Crystal record: In4Ga2NSb5 (P3m1)

This crystal was built from In4Ga2AsSb5 (Cm; itself made from InSb by substitution) by replacing As by N.

Method
The geometry is from PBEsol (420 eV cutoff) under symmetry constraints. Values from the machine-learned potential PET-OMAD-S and r2SCAN follow a separate relaxation.

Computing times, on virtual CPUs of a shared Intel Xeon (Granite Rapids) server
Method | k-points | One run
PBEsol | 9×9×2 | 3.1 min on 1 CPU
r2SCAN | 9×9×2 | 1.8 min on 1 CPU
HSE06 | 5×5×1 | 4.8 min on 2 CPUs
PET-OMAD-S | n/a | under 1 s on 1 CPU
One run is the wall time to compute the 12-atom cell from scratch, at fixed geometry with those k-points, plus any analysis of its bands, orbitals and charges, which differs between methods.

A machine-learned potential finds that this structure, once disturbed, distorts and gains at least 58 meV per atom. The density of states is a broadened average over interpolated bands, and can be 20% or more from the value at the Fermi level itself.

Structure
The crystal is trigonal (P3m1). Its primitive cell in fractional coordinates:
a, b, c = 4.336, 4.336, 21.516 Å; α, β, γ = 90°, 90°, 60°
Ga 0.3333 0.3333 0.9718
Ga 0.3333 0.3333 0.6902
N 0.3333 0.3333 0.8822
In 0.6667 0.6667 0.1481
In 0.6667 0.6667 0.5139
In 0.3333 0.3333 0.3311
In 0.6667 0.6667 0.863
Sb 0.6667 0.6667 0.0181
Sb 0.3333 0.3333 0.2013
Sb 0.6667 0.6667 0.3838
Sb 0.3333 0.3333 0.5664
Sb 0.6667 0.6667 0.73

Stability
At 0 K, PET-OMAD-S finds it unstable, with imaginary vibration in a supercell of 48 atoms (down to 69i cm⁻¹). In PBEsol it is unstable against its elements.

Properties
Formation energy (eV/atom): PBEsol gives 0.086, PET-OMAD-S gives 0.073, r2SCAN gives −0.035
Volume per atom (Å³): PBEsol gives 29.20, PET-OMAD-S gives 29.13, r2SCAN gives 29.66
Bulk modulus (GPa): PET-OMAD-S gives 48
Density of states within 0.4 eV of E_F (states/eV per atom): PBEsol gives 0.15, r2SCAN gives 0.11

It has no band gap in PBEsol.